InGa3Al4As8 (C2)

The starting structure is that of AlAs (F-43m), with 1/8 of the Al replaced by In and 3/8 of the Al replaced by Ga in one ordered arrangement.

How was it computed?
HSE06: hybrid DFT (VASP), gave the structure
r2SCAN: meta-GGA DFT (VASP), relaxed for itself
PET-MAD-S 1.6: machine-learned potential, relaxed for itself

Computing times, on virtual CPUs of a shared Intel Xeon server
Method | k-points | One run
HSE06 (VASP) | 2×2×2 | 5.8 min on 12 CPUs
r2SCAN (VASP) | 4×4×5 | 3.1 min on 8 CPUs
revTPSS (VASP) | 4×4×5 | 4.9 min on 4 CPUs
TM (VASP) | 4×4×5 | 3.9 min on 4 CPUs
r2SCANh (VASP) | 2×2×3 | 3.1 min on 12 CPUs
PET-MAD-S 1.6 | n/a | under 1 s on 1 CPU
One run is the wall time to compute the 16-atom cell from scratch, at fixed geometry with those k-points, plus any analysis of its bands, orbitals and charges, which differs between methods. Semilocal runs correct the energies, forces and stresses of HSE06 (VASP) for a coarse k-mesh, and a single run's time leaves them out.

The HSE06 k-mesh is coarse, which can put its gap about 0.05 eV off.

What does the calculation predict?
Method | Band gap (eV) | Formation energy (eV/atom) | Volume per atom (Å³) | Bulk modulus (GPa)
HSE06 | 1.68 | −0.531 | 23.53 | n/a
r2SCAN | 1.26 | −0.523 | 23.48 | n/a
PET-MAD-S 1.6 | n/a | −0.508 | 23.54 | 65

In HSE06 the gap is direct; the valence edge is mainly As p; the conduction edge is mainly Ga s and As s. PBEsol in the program GPAW disagrees on the formation energy, giving −0.347 eV/atom.

What is known of its stability?
At 0 K, PET-MAD-S 1.6 finds no imaginary vibration at the zone centre.

Where are the atoms?
data_InGa3Al4As8
_symmetry_space_group_name_H-M 'C2'
_symmetry_Int_Tables_number 5
_cell_length_a 11.453
_cell_length_b 11.464
_cell_length_c 8.101
_cell_angle_alpha 90
_cell_angle_beta 134.94
_cell_angle_gamma 90
loop_
_atom_site_label
_atom_site_fract_x
_atom_site_fract_y
_atom_site_fract_z
Al1 0 0.9997 0
Al2 0.2501 0.25 0.5007
Al3 0 0.4997 0.5
Ga1 0.25 0.25 0
Ga2 0 0.5001 0
As1 0.25 0.3752 0.7497
As2 0.0006 0.1299 0.2402
As3 0.0004 0.625 0.2509
As4 0.2405 0.3701 0.2413
In1 0 0.0003 0.5